Relaxed structures: CsIrS2

In CsIrS2, every S atom was replaced by O, Se or Te. Each began in the structure of CsIrS2, and the atoms and the lattice relaxed within its symmetry.

CsIrS2 (P-3m1), relaxed in optB86b-vdW (VASP):
{"group": "P-3m1", "cell": {"a": 3.744, "c": 7.462}, "sites": [["Cs", "1a", 0, 0, 0], ["Ir", "1b", 0, 0, 0.5], ["S", "2d", "1/3", "2/3", 0.3516]]}

CsIrS2 (P-3m1), relaxed in r2SCAN+D3(BJ)-ATM (our DFT code):
{"group": "P-3m1", "cell": {"a": 3.72, "c": 7.521}, "sites": [["Cs", "1a", 0, 0, 0], ["Ir", "1b", 0, 0, 0.5], ["S", "2d", "1/3", "2/3", 0.3521]]}

CsIrS2 (P-3m1), relaxed in HSE06 (our DFT code):
{"group": "P-3m1", "cell": {"a": 3.722, "c": 7.514}, "sites": [["Cs", "1a", 0, 0, 0], ["Ir", "1b", 0, 0, 0.5], ["S", "2d", "1/3", "2/3", 0.3537]]}

CsIrO2 (P-3m1), relaxed in PBEsol (our DFT code):
{"group": "P-3m1", "cell": {"a": 3.318, "c": 6.353}, "sites": [["Cs", "1a", 0, 0, 0], ["Ir", "1b", 0, 0, 0.5], ["O", "2d", "1/3", "2/3", 0.3635]]}

CsIrO2 (P-3m1), relaxed in optB86b-vdW (VASP):
{"group": "P-3m1", "cell": {"a": 3.35, "c": 6.425}, "sites": [["Cs", "1a", 0, 0, 0], ["Ir", "1b", 0, 0, 0.5], ["O", "2d", "1/3", "2/3", 0.3612]]}

CsIrO2 (P-3m1), relaxed in r2SCAN+D3(BJ)-ATM (our DFT code):
{"group": "P-3m1", "cell": {"a": 3.33, "c": 6.432}, "sites": [["Cs", "1a", 0, 0, 0], ["Ir", "1b", 0, 0, 0.5], ["O", "2d", "1/3", "2/3", 0.362]]}

CsIrO2 (P-3m1), relaxed in HSE06 (our DFT code):
{"group": "P-3m1", "cell": {"a": 3.312, "c": 6.443}, "sites": [["Cs", "1a", 0, 0, 0], ["Ir", "1b", 0, 0, 0.5], ["O", "2d", "1/3", "2/3", 0.3622]]}

CsIrSe2 (P-3m1), relaxed in PBEsol (our DFT code):
{"group": "P-3m1", "cell": {"a": 3.889, "c": 7.661}, "sites": [["Cs", "1a", 0, 0, 0], ["Ir", "1b", 0, 0, 0.5], ["Se", "2d", "1/3", "2/3", 0.3501]]}

CsIrSe2 (P-3m1), relaxed in optB86b-vdW (VASP):
{"group": "P-3m1", "cell": {"a": 3.917, "c": 7.758}, "sites": [["Cs", "1a", 0, 0, 0], ["Ir", "1b", 0, 0, 0.5], ["Se", "2d", "1/3", "2/3", 0.348]]}

CsIrSe2 (P-3m1), relaxed in r2SCAN+D3(BJ)-ATM (our DFT code):
{"group": "P-3m1", "cell": {"a": 3.884, "c": 7.816}, "sites": [["Cs", "1a", 0, 0, 0], ["Ir", "1b", 0, 0, 0.5], ["Se", "2d", "1/3", "2/3", 0.3484]]}

CsIrSe2 (P-3m1), relaxed in HSE06 (our DFT code):
{"group": "P-3m1", "cell": {"a": 3.888, "c": 7.818}, "sites": [["Cs", "1a", 0, 0, 0], ["Ir", "1b", 0, 0, 0.5], ["Se", "2d", "1/3", "2/3", 0.3504]]}

CsIrTe2 (P-3m1), relaxed in PBEsol (our DFT code):
{"group": "P-3m1", "cell": {"a": 4.125, "c": 8.203}, "sites": [["Cs", "1a", 0, 0, 0], ["Ir", "1b", 0, 0, 0.5], ["Te", "2d", "1/3", "2/3", 0.3485]]}

CsIrTe2 (P-3m1), relaxed in optB86b-vdW (VASP):
{"group": "P-3m1", "cell": {"a": 4.148, "c": 8.299}, "sites": [["Cs", "1a", 0, 0, 0], ["Ir", "1b", 0, 0, 0.5], ["Te", "2d", "1/3", "2/3", 0.3466]]}

CsIrTe2 (P-3m1), relaxed in r2SCAN+D3(BJ)-ATM (our DFT code):
{"group": "P-3m1", "cell": {"a": 4.123, "c": 8.36}, "sites": [["Cs", "1a", 0, 0, 0], ["Ir", "1b", 0, 0, 0.5], ["Te", "2d", "1/3", "2/3", 0.3474]]}

CsIrTe2 (P-3m1), relaxed in HSE06 (our DFT code):
{"group": "P-3m1", "cell": {"a": 4.127, "c": 8.369}, "sites": [["Cs", "1a", 0, 0, 0], ["Ir", "1b", 0, 0, 0.5], ["Te", "2d", "1/3", "2/3", 0.3497]]}

CsIrSe2 (P-3m1), held on the lattice of CsIrS2, relaxed in r2SCAN (our DFT code):
{"group": "P-3m1", "cell": {"a": 3.734, "c": 7.548}, "sites": [["Cs", "1a", 0, 0, 0], ["Ir", "1b", 0, 0, 0.5], ["Se", "2d", "1/3", "2/3", 0.3388]]}

CsIrSe2 (P-3m1), held on the lattice of CsIrS2, relaxed in PBEsol (our DFT code):
{"group": "P-3m1", "cell": {"a": 3.717, "c": 7.377}, "sites": [["Cs", "1a", 0, 0, 0], ["Ir", "1b", 0, 0, 0.5], ["Se", "2d", "1/3", "2/3", 0.3381]]}

CsIrSe2 (P-3m1), held on the lattice of CsIrS2, relaxed in optB86b-vdW (VASP):
{"group": "P-3m1", "cell": {"a": 3.744, "c": 7.462}, "sites": [["Cs", "1a", 0, 0, 0], ["Ir", "1b", 0, 0, 0.5], ["Se", "2d", "1/3", "2/3", 0.3367]]}

CsIrSe2 (P-3m1), held on the lattice of CsIrS2, relaxed in r2SCAN+D3(BJ)-ATM (our DFT code):
{"group": "P-3m1", "cell": {"a": 3.72, "c": 7.521}, "sites": [["Cs", "1a", 0, 0, 0], ["Ir", "1b", 0, 0, 0.5], ["Se", "2d", "1/3", "2/3", 0.338]]}

CsIrSe2 (P-3m1), held on the lattice of CsIrS2, relaxed in HSE06 (our DFT code):
{"group": "P-3m1", "cell": {"a": 3.722, "c": 7.514}, "sites": [["Cs", "1a", 0, 0, 0], ["Ir", "1b", 0, 0, 0.5], ["Se", "2d", "1/3", "2/3", 0.3394]]}
